Relaxed structures: NbRh8

Films of NbRh8 with (001) faces were cut to different thicknesses. Each has the bulk's composition, and bare surfaces. The in-plane lattice was held at the bulk's, and all atoms relaxed.

NbRh8 (I4/mmm), relaxed in r2SCAN+rVV10:
{"group": "I4/mmm", "cell": {"a": 8.113, "c": 3.818}, "sites": [["Nb", "2a", 0, 0, 0], ["Rh", "8h", 0.165, 0.165, 0.5], ["Rh", "8i", 0, 0.3332, 0]]}

The (001) surface of NbRh8 (I4/mmm), 3.8 Å film, relaxed in r2SCAN:
18
Lattice="8.1389 0 0 0 8.1389 0 0 0 14.9049" pbc="T T F"
Rh 4.069 1.343 6.556
Rh 1.363 1.363 6.605
Rh 6.775 1.363 6.605
Rh 1.343 4.069 6.556
Rh 6.796 4.069 6.556
Rh 1.363 6.775 6.605
Rh 4.069 6.796 6.556
Rh 6.775 6.775 6.605
Nb 4.069 4.069 6.669
Nb 0 0 8.236
Rh 2.727 0 8.349
Rh 5.412 0 8.349
Rh 0 2.727 8.349
Rh 2.706 2.706 8.299
Rh 5.433 2.706 8.299
Rh 0 5.412 8.349
Rh 2.706 5.433 8.299
Rh 5.433 5.433 8.299

The (001) surface of NbRh8 (I4/mmm), 3.8 Å film, relaxed in PBEsol:
18
Lattice="8.0931 0 0 0 8.0931 0 0 0 14.9049" pbc="T T F"
Rh 1.35 1.35 6.611
Rh 4.047 1.331 6.562
Rh 6.743 1.35 6.611
Rh 1.331 4.047 6.562
Nb 4.047 4.047 6.639
Rh 6.762 4.047 6.562
Rh 1.35 6.743 6.611
Rh 6.743 6.743 6.611
Rh 4.047 6.762 6.562
Nb 0 0 8.265
Rh 2.715 0 8.343
Rh 5.378 0 8.343
Rh 0 2.715 8.343
Rh 2.697 2.697 8.294
Rh 5.396 2.697 8.294
Rh 0 5.378 8.343
Rh 2.697 5.396 8.294
Rh 5.396 5.396 8.294

The (001) surface of NbRh8 (I4/mmm), 3.8 Å film, relaxed in r2SCAN+rVV10:
18
Lattice="8.1132 0 0 0 8.1132 0 0 0 14.9049" pbc="T T F"
Rh 4.057 1.339 6.556
Rh 1.358 1.358 6.604
Rh 6.755 1.358 6.604
Rh 1.339 4.057 6.556
Rh 6.774 4.057 6.556
Rh 1.358 6.755 6.604
Rh 4.057 6.774 6.556
Rh 6.755 6.755 6.604
Nb 4.057 4.057 6.658
Nb 0 0 8.247
Rh 2.718 0 8.349
Rh 5.395 0 8.349
Rh 0 2.718 8.349
Rh 2.699 2.699 8.301
Rh 5.414 2.699 8.301
Rh 0 5.395 8.349
Rh 2.699 5.414 8.301
Rh 5.414 5.414 8.301

The (001) surface of NbRh8 (I4/mmm), 5.7 Å film, relaxed in r2SCAN:
27
Lattice="8.1389 0 0 0 8.1389 0 0 0 16.8098" pbc="T T F"
Rh 1.332 1.332 6.562
Rh 6.807 1.332 6.562
Rh 4.069 1.368 6.565
Rh 1.368 4.069 6.565
Nb 4.069 4.069 6.576
Rh 6.771 4.069 6.565
Rh 1.332 6.807 6.562
Rh 4.069 6.771 6.565
Rh 6.807 6.807 6.562
Nb 0 0 8.405
Rh 2.699 0 8.405
Rh 5.44 0 8.405
Rh 0 2.699 8.405
Rh 2.744 2.744 8.405
Rh 5.395 2.744 8.405
Rh 0 5.44 8.405
Rh 2.744 5.395 8.405
Rh 5.395 5.395 8.405
Rh 1.332 1.332 10.248
Rh 6.807 1.332 10.248
Rh 4.069 1.368 10.245
Rh 1.368 4.069 10.245
Nb 4.069 4.069 10.233
Rh 6.771 4.069 10.245
Rh 1.332 6.807 10.248
Rh 4.069 6.771 10.245
Rh 6.807 6.807 10.248

The (001) surface of NbRh8 (I4/mmm), 5.7 Å film, relaxed in PBEsol:
27
Lattice="8.0931 0 0 0 8.0931 0 0 0 16.8098" pbc="T T F"
Rh 1.329 1.329 6.572
Rh 6.764 1.329 6.572
Rh 4.047 1.355 6.577
Rh 1.355 4.047 6.577
Nb 4.047 4.047 6.567
Rh 6.738 4.047 6.577
Rh 4.047 6.738 6.577
Rh 1.329 6.764 6.572
Rh 6.764 6.764 6.572
Nb 0 0 8.405
Rh 2.688 0 8.405
Rh 5.405 0 8.405
Rh 0 2.688 8.405
Rh 2.726 2.726 8.405
Rh 5.367 2.726 8.405
Rh 0 5.405 8.405
Rh 2.726 5.367 8.405
Rh 5.367 5.367 8.405
Rh 1.329 1.329 10.238
Rh 6.764 1.329 10.238
Rh 4.047 1.355 10.233
Rh 1.355 4.047 10.233
Nb 4.047 4.047 10.243
Rh 6.738 4.047 10.233
Rh 4.047 6.738 10.233
Rh 1.329 6.764 10.238
Rh 6.764 6.764 10.238

The (001) surface of NbRh8 (I4/mmm), 5.7 Å film, relaxed in r2SCAN+rVV10:
27
Lattice="8.1132 0 0 0 8.1132 0 0 0 16.8098" pbc="T T F"
Rh 1.329 1.329 6.563
Rh 6.784 1.329 6.563
Rh 4.057 1.363 6.566
Rh 1.363 4.057 6.566
Nb 4.057 4.057 6.571
Rh 6.75 4.057 6.566
Rh 1.329 6.784 6.563
Rh 4.057 6.75 6.566
Rh 6.784 6.784 6.563
Nb 0 0 8.405
Rh 2.691 0 8.405
Rh 5.422 0 8.405
Rh 0 2.691 8.405
Rh 2.735 2.735 8.405
Rh 5.379 2.735 8.405
Rh 0 5.422 8.405
Rh 2.735 5.379 8.405
Rh 5.379 5.379 8.405
Rh 1.329 1.329 10.246
Rh 6.784 1.329 10.246
Rh 4.057 1.363 10.244
Rh 1.363 4.057 10.244
Nb 4.057 4.057 10.239
Rh 6.75 4.057 10.244
Rh 1.329 6.784 10.246
Rh 4.057 6.75 10.244
Rh 6.784 6.784 10.246

The (001) surface of NbRh8 (I4/mmm), 7.6 Å film, relaxed in r2SCAN:
36
Lattice="8.1389 0 0 0 8.1389 0 0 0 18.7147" pbc="T T F"
Rh 4.069 1.368 6.549
Rh 1.368 4.069 6.549
Rh 6.771 4.069 6.549
Rh 4.069 6.771 6.549
Rh 1.352 1.352 6.565
Rh 6.787 1.352 6.565
Nb 4.069 4.069 6.585
Rh 1.352 6.787 6.565
Rh 6.787 6.787 6.565
Nb 0 0 8.299
Rh 2.7 0 8.423
Rh 5.439 0 8.423
Rh 0 2.7 8.423
Rh 2.734 2.734 8.354
Rh 5.405 2.734 8.354
Rh 0 5.439 8.423
Rh 2.734 5.405 8.354
Rh 5.405 5.405 8.354
Rh 4.069 1.369 10.291
Rh 1.369 4.069 10.291
Rh 6.77 4.069 10.291
Rh 4.069 6.77 10.291
Rh 1.336 1.336 10.361
Rh 6.803 1.336 10.361
Nb 4.069 4.069 10.415
Rh 1.336 6.803 10.361
Rh 6.803 6.803 10.361
Nb 0 0 12.13
Rh 2.718 2.718 12.15
Rh 5.421 2.718 12.15
Rh 2.718 5.421 12.15
Rh 5.421 5.421 12.15
Rh 2.701 0 12.166
Rh 5.438 0 12.166
Rh 0 2.701 12.166
Rh 0 5.438 12.166

The (001) surface of NbRh8 (I4/mmm), 7.6 Å film, relaxed in PBEsol:
36
Lattice="8.0931 0 0 0 8.0931 0 0 0 18.7147" pbc="T T F"
Rh 1.346 1.346 6.577
Rh 4.047 1.349 6.57
Rh 6.747 1.346 6.577
Rh 1.349 4.047 6.57
Nb 4.047 4.047 6.583
Rh 6.744 4.047 6.57
Rh 1.346 6.747 6.577
Rh 4.047 6.744 6.57
Rh 6.747 6.747 6.577
Nb 0 0 8.317
Rh 2.687 0 8.424
Rh 5.406 0 8.424
Rh 0 2.687 8.424
Rh 2.717 2.717 8.359
Rh 5.377 2.717 8.359
Rh 0 5.406 8.424
Rh 2.717 5.377 8.359
Rh 5.377 5.377 8.359
Rh 4.047 1.359 10.291
Rh 1.359 4.047 10.291
Rh 6.734 4.047 10.291
Rh 4.047 6.734 10.291
Rh 1.33 1.33 10.356
Rh 6.763 1.33 10.356
Nb 4.047 4.047 10.398
Rh 1.33 6.763 10.356
Rh 6.763 6.763 10.356
Nb 0 0 12.132
Rh 2.697 0 12.145
Rh 5.396 0 12.145
Rh 0 2.697 12.145
Rh 2.701 2.701 12.138
Rh 5.392 2.701 12.138
Rh 0 5.396 12.145
Rh 2.701 5.392 12.138
Rh 5.392 5.392 12.138

The (001) surface of NbRh8 (I4/mmm), 7.6 Å film, relaxed in r2SCAN+rVV10:
36
Lattice="8.1132 0 0 0 8.1132 0 0 0 18.7147" pbc="T T F"
Rh 1.348 1.348 6.568
Rh 6.765 1.348 6.568
Rh 4.057 1.363 6.553
Rh 1.363 4.057 6.553
Nb 4.057 4.057 6.582
Rh 6.75 4.057 6.553
Rh 4.057 6.75 6.553
Rh 1.348 6.765 6.568
Rh 6.765 6.765 6.568
Nb 0 0 8.308
Rh 2.692 0 8.425
Rh 5.421 0 8.425
Rh 0 2.692 8.425
Rh 2.725 2.725 8.359
Rh 5.389 2.725 8.359
Rh 0 5.421 8.425
Rh 2.725 5.389 8.359
Rh 5.389 5.389 8.359
Rh 4.057 1.364 10.29
Rh 1.364 4.057 10.29
Rh 6.749 4.057 10.29
Rh 4.057 6.749 10.29
Rh 1.332 1.332 10.356
Rh 6.781 1.332 10.356
Nb 4.057 4.057 10.407
Rh 1.332 6.781 10.356
Rh 6.781 6.781 10.356
Nb 0 0 12.133
Rh 2.709 2.709 12.147
Rh 5.404 2.709 12.147
Rh 2.709 5.404 12.147
Rh 5.404 5.404 12.147
Rh 2.693 0 12.161
Rh 5.42 0 12.161
Rh 0 2.693 12.161
Rh 0 5.42 12.161
